Relaxed structures: SrZn2P2

In SrZn2P2, one P atom in 12 was replaced by Si, Ge or As. All runs used one cell of 30 atoms, in which the atoms and the lattice relaxed.

Si substituting for P in SrZn2P2 (P-3m1), 1 in 12, relaxed in PBEsol (Quantum ESPRESSO):
{"group": "P31m", "cell": {"a": 7.003, "c": 14.084}, "sites": [["P", "1a", 0, 0, 0.8626], ["P", "2b", "1/3", "2/3", 0.3605], ["P", "2b", "1/3", "2/3", 0.8631], ["P", "3c", 0, 0.6661, 0.1355], ["P", "3c", 0, 0.6669, 0.638], ["Si", "1a", 0, 0, 0.3644], ["Sr", "3c", 0, 0.3321, 0.9998], ["Sr", "3c", 0, 0.3366, 0.5009], ["Zn", "1a", 0, 0, 0.1877], ["Zn", "1a", 0, 0, 0.685], ["Zn", "2b", "1/3", "2/3", 0.1846], ["Zn", "2b", "1/3", "2/3", 0.686], ["Zn", "3c", 0, 0.6664, 0.8153], ["Zn", "3c", 0, 0.6679, 0.3146]]}

Ge substituting for P in SrZn2P2 (P-3m1), 1 in 12, relaxed in PBEsol (Quantum ESPRESSO):
{"group": "P31m", "cell": {"a": 7.01, "c": 14.087}, "sites": [["Ge", "1a", 0, 0, 0.3665], ["P", "1a", 0, 0, 0.8627], ["P", "2b", "1/3", "2/3", 0.3606], ["P", "2b", "1/3", "2/3", 0.8631], ["P", "3c", 0, 0.6661, 0.1352], ["P", "3c", 0, 0.6671, 0.6382], ["Sr", "3c", 0, 0.3322, 0.9996], ["Sr", "3c", 0, 0.3376, 0.5012], ["Zn", "1a", 0, 0, 0.1866], ["Zn", "1a", 0, 0, 0.6852], ["Zn", "2b", "1/3", "2/3", 0.1843], ["Zn", "2b", "1/3", "2/3", 0.6863], ["Zn", "3c", 0, 0.6639, 0.3138], ["Zn", "3c", 0, 0.6664, 0.8153]]}

As substituting for P in SrZn2P2 (P-3m1), 1 in 12, relaxed in PBEsol (Quantum ESPRESSO):
{"group": "P31m", "cell": {"a": 7.023, "c": 14.044}, "sites": [["As", "1a", 0, 0, 0.3645], ["P", "1a", 0, 0, 0.8633], ["P", "2b", "1/3", "2/3", 0.3634], ["P", "2b", "1/3", "2/3", 0.8632], ["P", "3c", 0, 0.6661, 0.1361], ["P", "3c", 0, 0.6672, 0.6377], ["Sr", "3c", 0, 0.3333, 0.9996], ["Sr", "3c", 0, 0.3363, 0.5014], ["Zn", "1a", 0, 0, 0.1818], ["Zn", "1a", 0, 0, 0.6852], ["Zn", "2b", "1/3", "2/3", 0.1844], ["Zn", "2b", "1/3", "2/3", 0.6857], ["Zn", "3c", 0, 0.6576, 0.3138], ["Zn", "3c", 0, 0.6668, 0.8153]]}
